Relaxed structures: MoVS4

In MoVS4, one S atom in 16 (next to 3 V) was replaced by As or Br. All runs used one cell of 24 atoms, in which the atoms and the lattice relaxed.

As substituting for S (next to 3 V) in MoVS4 (P-6m2), 1 in 16, spin-polarized, relaxed in PBE+D3(BJ) (VASP):
{"group": "P3m1", "cell": {"a": 6.293, "c": 11.78}, "sites": [["As", "1a", 0, 0, 0.3583], ["Mo", "1a", 0, 0, 0.9996], ["Mo", "3d", 0.0001, 0.5, 0.0002], ["S", "1a", 0, 0, 0.6229], ["S", "1b", "1/3", "2/3", 0.1331], ["S", "1b", "1/3", "2/3", 0.8676], ["S", "3d", 0.0008, 0.5004, 0.3755], ["S", "3d", 0.001, 0.5005, 0.6275], ["S", "3d", 0.3321, 0.166, 0.1328], ["S", "3d", 0.3334, 0.1667, 0.8672], ["V", "1b", "1/3", "2/3", 0.5007], ["V", "3d", 0.3368, 0.1684, 0.5026]]}

Br substituting for S (next to 3 V) in MoVS4 (P-6m2), 1 in 16, spin-polarized, relaxed in PBE+D3(BJ) (VASP):
{"group": "P3m1", "cell": {"a": 6.293, "c": 11.97}, "sites": [["Br", "1a", 0, 0, 0.365], ["Mo", "1a", 0, 0, 0.9977], ["Mo", "3d", 0.0002, 0.5001, 0.9973], ["S", "1a", 0, 0, 0.6187], ["S", "1b", "1/3", "2/3", 0.1285], ["S", "1b", "1/3", "2/3", 0.8666], ["S", "3d", 0.0016, 0.5008, 0.38], ["S", "3d", 0.3328, 0.1664, 0.8667], ["S", "3d", 0.3346, 0.1673, 0.128], ["S", "3d", 0.5, 0.0001, 0.6294], ["V", "1b", "1/3", "2/3", 0.506], ["V", "3d", 0.3508, 0.1754, 0.5046]]}
